Relaxed structures: CHN

Hydrostatic pressure was applied to CHN. The atoms and the lattice relaxed at each pressure.

CHN (I4mm), relaxed in LDA (Quantum ESPRESSO):
{"group": "I4mm", "cell": {"a": 3.952, "c": 4.082}, "sites": [["C", "2a", 0, 0, 0.006], ["H", "2a", 0, 0, 0.7325], ["N", "2a", 0, 0, 0.2891]]}

CHN (I4mm), at 0.5 GPa, relaxed in LDA (Quantum ESPRESSO):
{"group": "I4mm", "cell": {"a": 3.885, "c": 4.07}, "sites": [["C", "2a", 0, 0, 0.006], ["H", "2a", 0, 0, 0.7317], ["N", "2a", 0, 0, 0.29]]}

CHN (I4mm), at 1 GPa, relaxed in LDA (Quantum ESPRESSO):
{"group": "I4mm", "cell": {"a": 3.831, "c": 4.059}, "sites": [["C", "2a", 0, 0, 0.006], ["H", "2a", 0, 0, 0.7309], ["N", "2a", 0, 0, 0.2908]]}

CHN (I4mm), at 2 GPa, relaxed in LDA (Quantum ESPRESSO):
{"group": "I4mm", "cell": {"a": 3.745, "c": 4.039}, "sites": [["C", "2a", 0, 0, 0.006], ["H", "2a", 0, 0, 0.7295], ["N", "2a", 0, 0, 0.2923]]}
